Mg2Cu2AsP (Imma)

Mg2Cu2AsP was built from MgCuAs (P4/nmm) by replacing 50% of the As by P in an ordered pattern.

The geometry is from r2SCAN (our DFT code, 500 eV cutoff) under symmetry constraints. Values from the hybrid HSE06 (our DFT code), PBEsol (our DFT code) and the machine-learned potential MACE-MPA-0 follow a separate relaxation.

Computing times, on virtual CPUs of a shared AMD EPYC server
Method | k-points | One run
r2SCAN (our DFT code) | 6×6×6 | 85 s on 1 CPU
r2SCAN (VASP) | 6×6×6 | not given
PBEsol (our DFT code) | 6×6×6 | 47 s on 1 CPU
r2SCAN (our DFT code, second run) | 6×6×6 | 53 s on 1 CPU
rMS-RPBEl (VASP) | 6×6×6 | not given
HSE06 (our DFT code) | 3×3×3 | 68 s on 1 CPU
MACE-MPA-0 | n/a | under 1 s on 1 CPU
One run is the wall time to compute the 12-atom cell from scratch, at fixed geometry with those k-points, plus any analysis of its bands, orbitals and charges, which differs between methods. Semilocal runs correct the energies, forces and stresses of HSE06 (our DFT code) for a coarse k-mesh, and a single run's time leaves them out.

The formation energy's elemental references include orthorhombic P. The HSE06 k-mesh is coarse, which can put its gap about 0.05 eV off. The density of states is a broadened average over interpolated bands, and can be 20% or more from the value at the Fermi level itself.

data_Mg2Cu2AsP
_symmetry_space_group_name_H-M 'Imma'
_symmetry_Int_Tables_number 74
_cell_length_a 5.475
_cell_length_b 5.55
_cell_length_c 12.399
_cell_angle_alpha 90
_cell_angle_beta 90
_cell_angle_gamma 90
loop_
_atom_site_label
_atom_site_fract_x
_atom_site_fract_y
_atom_site_fract_z
Mg1 0 0.25 0.4154
Mg2 0 0.75 0.0877
Cu1 0.25 0.0134 0.75
P1 0 0.25 0.6264
As1 0 0.25 0.1242

Property | Method and value
Band gap (eV) | r2SCAN gives 0.21, HSE06 gives 0.38, PBEsol gives 0.00
Formation energy (eV/atom) | r2SCAN gives −0.456, HSE06 gives −0.492, PBEsol gives −0.403, MACE-MPA-0 gives −0.383
Volume per atom (Å³) | r2SCAN gives 15.70, HSE06 gives 15.88, PBEsol gives 15.53, MACE-MPA-0 gives 15.97
Bulk modulus (GPa) | PBEsol gives 91, MACE-MPA-0 gives 89
Density of states within 0.4 eV of E_F (states/eV per atom) | PBEsol gives 0.07
Shear modulus (GPa) | PBEsol gives 40, MACE-MPA-0 gives 36

At 0 K, r2SCAN finds no imaginary vibration at the zone centre. Its r2SCAN energy of mixing from MgCuAs and MgCuP in the P4/nmm structure is +5 meV/atom.